Relaxed structures: W6RuPt

In W6RuPt, every Ru atom was replaced by Co, Rh or Ir. Each began in the structure of W6RuPt, and the atoms and the lattice relaxed within its symmetry.

W6RuPt (P4/mmm), relaxed in BLYP (VASP):
{"group": "P4/mmm", "cell": {"a": 4.035, "c": 8.043}, "sites": [["Pt", "1b", 0, 0, 0.5], ["Ru", "1a", 0, 0, 0], ["W", "1c", 0.5, 0.5, 0], ["W", "1d", 0.5, 0.5, 0.5], ["W", "4i", 0, 0.5, 0.2474]]}

W6CoPt (P4/mmm), spin-polarized, relaxed in BLYP (VASP) (doubtful):
{"group": "P4/mmm", "cell": {"a": 4.019, "c": 7.889}, "sites": [["Co", "1a", 0, 0, 0], ["Pt", "1b", 0, 0, 0.5], ["W", "1c", 0.5, 0.5, 0], ["W", "1d", 0.5, 0.5, 0.5], ["W", "4i", 0, 0.5, 0.2409]]}

W6RhPt (P4/mmm), relaxed in BLYP (VASP):
{"group": "P4/mmm", "cell": {"a": 4.028, "c": 8.056}, "sites": [["Pt", "1b", 0, 0, 0.5], ["Rh", "1a", 0, 0, 0], ["W", "1c", 0.5, 0.5, 0], ["W", "1d", 0.5, 0.5, 0.5], ["W", "4i", 0, 0.5, 0.2479]]}

W6IrPt (P4/mmm), relaxed in BLYP (VASP):
{"group": "P4/mmm", "cell": {"a": 4.034, "c": 8.062}, "sites": [["Ir", "1a", 0, 0, 0], ["Pt", "1b", 0, 0, 0.5], ["W", "1c", 0.5, 0.5, 0], ["W", "1d", 0.5, 0.5, 0.5], ["W", "4i", 0, 0.5, 0.2482]]}
